Relaxed structures: VTiCN

Films of VTiCN with (11-20) faces were cut to different thicknesses. Each has the bulk's composition, and bare surfaces. The in-plane lattice was held at the bulk's, and all atoms relaxed.

The (11-20) surface of VTiCN (R3m), 4.4 Å film, relaxed in PBEsol (VASP):
12
Lattice="5.1232 -0.0001 0 -1.693 4.8121 0 0 0 15.9452" pbc="T T F"
C 4.149 2.439 6.442
N 0.92 4.771 6.526
Ti 0.963 1.158 6.594
V 2.517 3.622 6.73
C -0.009 0.031 7.973
V 3.474 1.29 7.973
N 1.721 2.38 7.973
Ti 0.012 3.594 7.973
V 2.517 3.622 9.215
Ti 0.963 1.158 9.352
N 0.92 4.771 9.42
C 4.149 2.439 9.503

The (11-20) surface of VTiCN (R3m), 5.9 Å film, relaxed in PBEsol (VASP):
16
Lattice="5.1232 -0.0001 0 -1.693 4.8121 0 0 0 17.4179" pbc="T T F"
C 4.144 2.447 6.456
N 0.925 4.776 6.534
Ti 0.949 1.18 6.604
V 2.53 3.609 6.763
C 5.104 0.013 7.935
V 3.469 1.227 7.865
N 1.73 2.387 7.945
Ti -0.007 3.608 7.919
Ti 0.84 1.202 9.499
C 4.258 2.419 9.482
N 0.883 4.793 9.472
V 2.622 3.634 9.553
V 3.376 1.203 10.655
Ti 0.103 3.586 10.814
N 1.772 2.37 10.884
C 4.991 0.041 10.962

The (11-20) surface of VTiCN (R3m), 7.4 Å film, relaxed in PBEsol (VASP):
20
Lattice="5.1232 -0.0001 0 -1.693 4.8121 0 0 0 18.8905" pbc="T T F"
C 4.175 2.437 6.454
N 0.922 4.774 6.512
Ti 0.948 1.177 6.607
V 2.508 3.642 6.758
V 3.467 1.277 7.806
C 5.091 0.002 7.948
Ti 0.019 3.621 7.935
N 1.737 2.396 7.955
Ti 0.839 1.189 9.445
C 4.228 2.375 9.445
V 2.614 3.534 9.445
N 0.851 4.776 9.445
C 5.091 0.002 10.943
N 1.737 2.396 10.935
Ti 0.019 3.621 10.956
V 3.467 1.277 11.084
V 2.508 3.642 12.133
Ti 0.948 1.177 12.284
C 4.175 2.437 12.436
N 0.922 4.774 12.378

The (11-20) surface of VTiCN (R3m), 8.8 Å film, relaxed in PBEsol (VASP):
24
Lattice="5.1232 -0.0001 0 -1.693 4.8121 0 0 0 20.3631" pbc="T T F"
C 4.164 2.447 6.447
N 0.936 4.768 6.507
Ti 0.952 1.173 6.601
V 2.511 3.632 6.745
V 3.473 1.275 7.835
C 5.101 0.015 7.942
Ti 0.012 3.62 7.931
N 1.726 2.389 7.954
Ti 0.837 1.193 9.449
C 4.23 2.378 9.437
V 2.596 3.584 9.397
N 0.882 4.805 9.463
N 1.729 2.399 10.9
Ti -0.009 3.599 10.914
C 3.384 4.784 10.926
V 3.442 1.178 10.966
Ti 0.858 1.214 12.432
C 4.255 2.421 12.421
N 0.88 4.795 12.409
V 2.626 3.681 12.528
V 3.358 1.226 13.618
Ti 0.105 3.579 13.762
C 5.01 0.041 13.916
N 1.782 2.362 13.856
